Relaxed structures: Cu2ZnGeTe3S

A uniaxial stress strained Cu2ZnGeTe3S along [010]. Positive strain is tensile. Indices refer to the conventional cell of the ordered crystal (Cm). The atoms and the rest of the lattice relaxed, so that the only stress is the imposed one.

Cu2ZnGeTe3S (Cm), relaxed in r2SCAN+rVV10:
{"group": "Cm", "cell": {"a": 8.187, "b": 8.262, "c": 7.051, "beta": 124.97}, "sites": [["Cu", "4b", 0.0077, 0.2765, 0.5205], ["Ge", "2a", 0.0132, 0.5, 0.9879], ["S", "2a", 0.1192, 0.5, 0.7451], ["Te", "2a", 0.1201, 0, 0.7239], ["Te", "4b", 0.1297, 0.2495, 0.2613], ["Zn", "2a", 0.4727, 0.5, 0.9794]]}

Cu2ZnGeTe3S (Cm), +1.2% uniaxial strain along [010], relaxed in r2SCAN:
{"group": "Cm", "cell": {"a": 8.23, "b": 8.402, "c": 7.055, "beta": 125.16}, "sites": [["Cu", "4b", 0.4916, 0.2237, 0.478], ["Ge", "2a", 0.4869, 0, 0.0118], ["S", "2a", 0.3817, 0, 0.2559], ["Te", "2a", 0.3801, 0.5, 0.2775], ["Te", "4b", 0.3708, 0.2497, 0.7396], ["Zn", "2a", 0.0265, 0, 0.0195]]}

Cu2ZnGeTe3S (Cm), +1.2% uniaxial strain along [010], relaxed in PBEsol:
{"group": "Cm", "cell": {"a": 8.179, "b": 8.351, "c": 6.989, "beta": 125.27}, "sites": [["Cu", "4b", 0.0082, 0.2764, 0.5228], ["Ge", "2a", 0.0142, 0.5, 0.9887], ["S", "2a", 0.1188, 0.5, 0.74], ["Te", "2a", 0.1175, 0, 0.7196], ["Te", "4b", 0.1301, 0.2484, 0.2634], ["Zn", "2a", 0.4729, 0.5, 0.9793]]}

Cu2ZnGeTe3S (Cm), +1.2% uniaxial strain along [010], relaxed in r2SCAN+rVV10:
{"group": "Cm", "cell": {"a": 8.187, "b": 8.361, "c": 7.018, "beta": 125.17}, "sites": [["Cu", "4b", 0.0083, 0.2763, 0.5223], ["Ge", "2a", 0.0135, 0.5, 0.9884], ["S", "2a", 0.1186, 0.5, 0.7438], ["Te", "2a", 0.1195, 0, 0.722], ["Te", "4b", 0.1291, 0.2499, 0.2606], ["Zn", "2a", 0.4735, 0.5, 0.98]]}

Cu2ZnGeTe3S (Cm), +2.4% uniaxial strain along [010], relaxed in r2SCAN:
{"group": "Cm", "cell": {"a": 8.231, "b": 8.502, "c": 7.024, "beta": 125.36}, "sites": [["Cu", "4b", 0.0089, 0.2763, 0.5235], ["Ge", "2a", 0.0135, 0.5, 0.9888], ["S", "2a", 0.1178, 0.5, 0.743], ["Te", "2a", 0.1193, 0, 0.7207], ["Te", "4b", 0.1287, 0.2506, 0.2598], ["Zn", "2a", 0.4742, 0.5, 0.981]]}

Cu2ZnGeTe3S (Cm), +2.4% uniaxial strain along [010], relaxed in PBEsol:
{"group": "Cm", "cell": {"a": 8.178, "b": 8.45, "c": 6.956, "beta": 125.46}, "sites": [["Cu", "4b", 0.0089, 0.2764, 0.5244], ["Ge", "2a", 0.0146, 0.5, 0.9895], ["S", "2a", 0.1181, 0.5, 0.7388], ["Te", "2a", 0.1168, 0, 0.7175], ["Te", "4b", 0.1296, 0.2486, 0.2627], ["Zn", "2a", 0.4736, 0.5, 0.9798]]}

Cu2ZnGeTe3S (Cm), +2.4% uniaxial strain along [010], relaxed in r2SCAN+rVV10:
{"group": "Cm", "cell": {"a": 8.188, "b": 8.46, "c": 6.985, "beta": 125.38}, "sites": [["Cu", "4b", 0.4911, 0.2237, 0.4761], ["Ge", "2a", 0.4861, 0, 0.0109], ["S", "2a", 0.3819, 0, 0.2574], ["Te", "2a", 0.3811, 0.5, 0.28], ["Te", "4b", 0.3714, 0.2498, 0.74], ["Zn", "2a", 0.0257, 0, 0.0195]]}

Cu2ZnGeTe3S (Cm), +3.6% uniaxial strain along [010], relaxed in r2SCAN:
{"group": "Cm", "cell": {"a": 8.23, "b": 8.601, "c": 6.992, "beta": 125.55}, "sites": [["Cu", "4b", 0.4907, 0.2235, 0.4751], ["Ge", "2a", 0.4861, 0, 0.0104], ["S", "2a", 0.3826, 0, 0.2578], ["Te", "2a", 0.3812, 0.5, 0.2813], ["Te", "4b", 0.3719, 0.2491, 0.7408], ["Zn", "2a", 0.0249, 0, 0.0186]]}

Cu2ZnGeTe3S (Cm), +3.6% uniaxial strain along [010], relaxed in PBEsol:
{"group": "Cm", "cell": {"a": 8.18, "b": 8.549, "c": 6.922, "beta": 125.69}, "sites": [["Cu", "4b", 0.4905, 0.2235, 0.4741], ["Ge", "2a", 0.4851, 0, 0.0097], ["S", "2a", 0.3825, 0, 0.2622], ["Te", "2a", 0.3839, 0.5, 0.2845], ["Te", "4b", 0.3708, 0.2512, 0.7378], ["Zn", "2a", 0.0258, 0, 0.0197]]}

Cu2ZnGeTe3S (Cm), +3.6% uniaxial strain along [010], relaxed in r2SCAN+rVV10:
{"group": "Cm", "cell": {"a": 8.189, "b": 8.56, "c": 6.952, "beta": 125.6}, "sites": [["Cu", "4b", 0.4906, 0.2237, 0.4745], ["Ge", "2a", 0.4856, 0, 0.0102], ["S", "2a", 0.3825, 0, 0.2585], ["Te", "2a", 0.3817, 0.5, 0.2819], ["Te", "4b", 0.372, 0.2495, 0.7407], ["Zn", "2a", 0.025, 0, 0.019]]}

Cu2ZnGeTe3S (Cm), +3.6% uniaxial strain along [010], other dimensions held, relaxed in r2SCAN:
{"group": "Cm", "cell": {"a": 8.229, "b": 8.601, "c": 7.088, "beta": 124.96}, "sites": [["Cu", "4b", 0.0094, 0.2767, 0.5243], ["Ge", "2a", 0.0134, 0.5, 0.9895], ["S", "2a", 0.1175, 0.5, 0.7428], ["Te", "2a", 0.1191, 0, 0.7202], ["Te", "4b", 0.1281, 0.2509, 0.2585], ["Zn", "2a", 0.4749, 0.5, 0.9818]]}

Cu2ZnGeTe3S (Cm), +3.6% uniaxial strain along [010], other dimensions held, relaxed in PBEsol:
{"group": "Cm", "cell": {"a": 8.181, "b": 8.549, "c": 7.022, "beta": 125.07}, "sites": [["Cu", "4b", 0.0096, 0.2768, 0.5252], ["Ge", "2a", 0.0142, 0.5, 0.99], ["S", "2a", 0.1175, 0.5, 0.7384], ["Te", "2a", 0.1164, 0, 0.7169], ["Te", "4b", 0.1294, 0.249, 0.2617], ["Zn", "2a", 0.474, 0.5, 0.9809]]}

Cu2ZnGeTe3S (Cm), +3.6% uniaxial strain along [010], other dimensions held, relaxed in r2SCAN+rVV10:
{"group": "Cm", "cell": {"a": 8.186, "b": 8.56, "c": 7.051, "beta": 124.97}, "sites": [["Cu", "4b", 0.4904, 0.2234, 0.4751], ["Ge", "2a", 0.4863, 0, 0.0104], ["S", "2a", 0.3823, 0, 0.2578], ["Te", "2a", 0.3815, 0.5, 0.2805], ["Te", "4b", 0.3719, 0.2494, 0.7413], ["Zn", "2a", 0.0252, 0, 0.0184]]}
